Relaxed structures: CdS

A uniaxial stress strained CdS along [1-100]. Positive strain is tensile. The atoms and the rest of the lattice relaxed, so that the only stress is the imposed one.

CdS (P63mc), -0.5% uniaxial strain along [1-100], relaxed in r2SCAN (VASP):
{"group": "Cmc2_1", "cell": {"a": 4.178, "b": 7.183, "c": 6.781}, "sites": [["Cd", "4a", 0, 0.3334, 0.0006], ["S", "4a", 0, 0.3321, 0.6244]]}

CdS (P63mc), -1% uniaxial strain along [1-100], relaxed in r2SCAN (VASP):
{"group": "Cmc2_1", "cell": {"a": 4.189, "b": 7.146, "c": 6.789}, "sites": [["Cd", "4a", 0, 0.3334, 0.0003], ["S", "4a", 0, 0.3309, 0.6247]]}

CdS (P63mc), -1% uniaxial strain along [1-100], relaxed in PBEsol (VASP):
{"group": "Cmc2_1", "cell": {"a": 4.15, "b": 7.081, "c": 6.737}, "sites": [["Cd", "4a", 0, 0.3334, 0.0001], ["S", "4a", 0, 0.3309, 0.6249]]}

CdS (P63mc), -1.5% uniaxial strain along [1-100], relaxed in r2SCAN (VASP):
{"group": "Cmc2_1", "cell": {"a": 4.199, "b": 7.11, "c": 6.796}, "sites": [["Cd", "4a", 0, 0.3335, 0.0001], ["S", "4a", 0, 0.3296, 0.6249]]}

CdS (P63mc), -1.5% uniaxial strain along [1-100], relaxed in PBEsol (VASP):
{"group": "Cmc2_1", "cell": {"a": 4.161, "b": 7.045, "c": 6.744}, "sites": [["Cd", "4a", 0, 0.3335, 0.9999], ["S", "4a", 0, 0.3296, 0.6251]]}

CdS (P63mc), -1.5% uniaxial strain along [1-100], other dimensions held, relaxed in r2SCAN (VASP):
{"group": "Cmc2_1", "cell": {"a": 4.168, "b": 7.11, "c": 6.774}, "sites": [["Cd", "4a", 0, 0.3334, 0], ["S", "4a", 0, 0.3308, 0.625]]}

CdS (P63mc), -1.5% uniaxial strain along [1-100], other dimensions held, relaxed in PBEsol (VASP):
{"group": "Cmc2_1", "cell": {"a": 4.13, "b": 7.045, "c": 6.721}, "sites": [["Cd", "4a", 0, 0.3336, 0.9998], ["S", "4a", 0, 0.3307, 0.6252]]}
